TaWMo4 (Cmmm)

This crystal was derived from WMo2 (Fmmm; itself made from Mo by substitution) by making a 1 + 1 superlattice of W and Ta (001) planes ({110} on the underlying cubic axes).

We optimised the atoms and lattice with plane-wave r2SCAN in our DFT code, keeping the symmetry. We then ran rVV10 (Quantum ESPRESSO) on the result. For comparison we relaxed it with PBEsol (VASP) and the machine-learned potential PET-MAD-S 1.6.

Computing times, on virtual CPUs of a shared Intel Xeon (Granite Rapids) server
Method | k-points | One run
r2SCAN (our DFT code) | 15×15×3 | 3.8 min on 1 CPU
r2SCAN (VASP) | 15×15×3 | not given
PBEsol (VASP) | 15×15×3 | not given
rVV10 (Quantum ESPRESSO) | 15×15×3 | not given
LAK (VASP) | 15×15×3 | not given
PET-MAD-S 1.6 | n/a | under 1 s on 1 CPU
One run is the wall time to compute the 6-atom cell from scratch, at fixed geometry with those k-points, plus any analysis of its bands, orbitals and charges, which differs between methods.

The density of states is a broadened average over interpolated bands, and can be 20% or more from the value at the Fermi level itself.

data_TaWMo4
_symmetry_space_group_name_H-M 'Cmmm'
_symmetry_Int_Tables_number 65
_cell_length_a 3.175
_cell_length_b 4.514
_cell_length_c 13.417
_cell_angle_alpha 90
_cell_angle_beta 90
_cell_angle_gamma 90
loop_
_atom_site_label
_atom_site_fract_x
_atom_site_fract_y
_atom_site_fract_z
Mo1 0 0.5 0.3349
Mo2 0 0 0.1711
Ta1 0 0.5 0
W1 0 0 0.5

Method | Formation energy (eV/atom) | Volume per atom (Å³) | Bulk modulus (GPa) | Density of states within 0.4 eV of E_F (states/eV per atom)
r2SCAN | −0.047 | 16.03 | n/a | 0.49
PBEsol | −0.048 | 15.75 | n/a | 0.53
PET-MAD-S 1.6 | −0.035 | 16.13 | 185 | n/a
rVV10 | n/a | n/a | n/a | 0.54

It has no band gap in r2SCAN, and the states at the Fermi level are mainly Mo d. The force field EAM disagrees on the bulk modulus, giving 262 GPa.

At 0 K, PET-MAD-S 1.6 finds no imaginary vibration in a supercell of 24 atoms.